Relaxed structures: Hf2ZrTi2N5

In Hf2ZrTi2N5, a fraction x of the Hf atoms was replaced by Mo. Every composition used one cell of 10 atoms with 2 of these sites, and the atoms and the lattice relaxed.

HfMoZrTi2N5 (Cm), relaxed in PBEsol:
{"group": "Cm", "cell": {"a": 9.727, "b": 4.371, "c": 6.878, "beta": 134.67}, "sites": [["Hf", "2a", 0.3069, 0.5, 0.2073], ["Mo", "2a", 0.2094, 0, 0.797], ["N", "2a", 0.009, 0.5, 0.0087], ["N", "2a", 0.1025, 0, 0.3987], ["N", "2a", 0.1826, 0.5, 0.7803], ["N", "2a", 0.3091, 0, 0.213], ["N", "2a", 0.3967, 0.5, 0.5948], ["Ti", "2a", 0.0981, 0.5, 0.4047], ["Ti", "2a", 0.39, 0, 0.605], ["Zr", "2a", 0.4958, 0.5, 0.9905]]}

Mo2ZrTi2N5 (C2/m), unstable to distortion according to a learned potential, relaxed in PBEsol:
{"group": "C2/m", "cell": {"a": 9.705, "b": 4.277, "c": 6.793, "beta": 134.23}, "sites": [["Mo", "4i", 0.0827, 0.5, 0.4053], ["N", "2b", 0, 0.5, 0], ["N", "4i", 0.1195, 0, 0.4216], ["N", "4i", 0.2077, 0.5, 0.8177], ["Ti", "4i", 0.1844, 0, 0.7772], ["Zr", "2a", 0, 0, 0]]}
